Orthorhombic Cs8Rb2KNaAs4 from first principles

This crystal was modelled from Cs4RbKSb2 (P-6m2) by replacing Sb by As, then replacing 50% of the K by Na in an ordered pattern.

How was it computed?
PBEsol: plane-wave DFT (VASP), gave the structure
PET-OMAD-S: machine-learned potential, relaxed for itself
r2SCAN: meta-GGA DFT (VASP), at the PBEsol geometry

Computing times, on virtual CPUs of a shared Intel Xeon server
Method | k-points | One run
PBEsol (VASP) | 5×5×5 | 3.4 min on 8 CPUs
r2SCAN (VASP) | 5×5×5 | 7 min on 8 CPUs
OFR2 (VASP) | 5×5×5 | 6.8 min on 8 CPUs
PET-OMAD-S | n/a | under 1 s on 1 CPU
One run is the wall time to compute the 16-atom cell from scratch, at fixed geometry with those k-points, plus any analysis of its bands, orbitals and charges, which differs between methods.

What does the calculation predict?
Band gap (eV): PBEsol gives 0.00, r2SCAN gives 0.31
Formation energy (eV/atom): PBEsol gives −0.304, PET-OMAD-S gives −0.310
Volume per atom (Å³): PBEsol gives 42.49, PET-OMAD-S gives 42.30
Bulk modulus (GPa): PET-OMAD-S gives 12

It has no band gap in PBEsol, and the states at the Fermi level are mainly As p.

What is known of its stability?
At 0 K, PET-OMAD-S finds no imaginary vibration in a supercell of 32 atoms.

Where are the atoms?
{"space_group": "Imm2 (No. 44)", "abc_angstrom": [5.872, 22.731, 10.187], "angles": [90, 90, 90], "sites": [["Na", "2a", 0, 0, 0.341], ["K", "2b", 0, 0.5, 0.3276], ["Rb", "4d", 0, 0.2518, 0.3338], ["As", "4d", 0, 0.2476, 0.0007], ["As", "2b", 0.5, 0, 0.1743], ["As", "2a", 0, 0, 0.6518], ["Cs", "4d", 0, 0.0829, 0.0086], ["Cs", "4d", 0, 0.4174, 0.9929], ["Cs", "4d", 0, 0.3315, 0.6698], ["Cs", "4d", 0, 0.1654, 0.6636]]}